Relaxed structures: Zn

In pure Zn, a fraction x of the Zn atoms was replaced by Mg. Every composition used one cell of 8 atoms, and the atoms and the lattice relaxed.

Zn (P63/mmc), relaxed in r2SCAN (VASP):
{"group": "P6_3/mmc", "cell": {"a": 2.622, "c": 4.823}, "sites": [["Zn", "2d", "1/3", "2/3", 0.75]]}

MgZn3 (P63/mmc), relaxed in r2SCAN (VASP):
{"group": "P6_3/mmc", "cell": {"a": 5.749, "c": 4.343}, "sites": [["Mg", "2c", "1/3", "2/3", 0.25], ["Zn", "6h", 0.1599, 0.3197, 0.75]]}

MgZn3 (P63/mmc), relaxed in PBEsol (VASP):
{"group": "P6_3/mmc", "cell": {"a": 5.732, "c": 4.344}, "sites": [["Mg", "2c", "1/3", "2/3", 0.25], ["Zn", "6h", 0.1595, 0.319, 0.75]]}

MgZn (Pmma), relaxed in r2SCAN (VASP):
{"group": "Pmma", "cell": {"a": 4.575, "b": 3.074, "c": 4.892}, "sites": [["Mg", "2f", 0.25, 0.5, 0.8048], ["Zn", "2e", 0.25, 0, 0.3247]]}

MgZn (Pmma), relaxed in PBEsol (VASP):
{"group": "Pmma", "cell": {"a": 4.587, "b": 3.07, "c": 4.871}, "sites": [["Mg", "2e", 0.25, 0, 0.8041], ["Zn", "2f", 0.25, 0.5, 0.3232]]}

Mg7Zn (P-6m2), relaxed in r2SCAN (VASP):
{"group": "P-6m2", "cell": {"a": 6.241, "c": 4.992}, "sites": [["Mg", "1d", "1/3", "2/3", 0.5], ["Mg", "3j", 0.0007, 0.5004, 0], ["Mg", "3k", 0.3262, 0.1631, 0.5], ["Zn", "1a", 0, 0, 0]]}

Mg (P63/mmc), relaxed in r2SCAN (VASP):
{"group": "P6_3/mmc", "cell": {"a": 3.182, "c": 5.115}, "sites": [["Mg", "2d", "1/3", "2/3", 0.75]]}
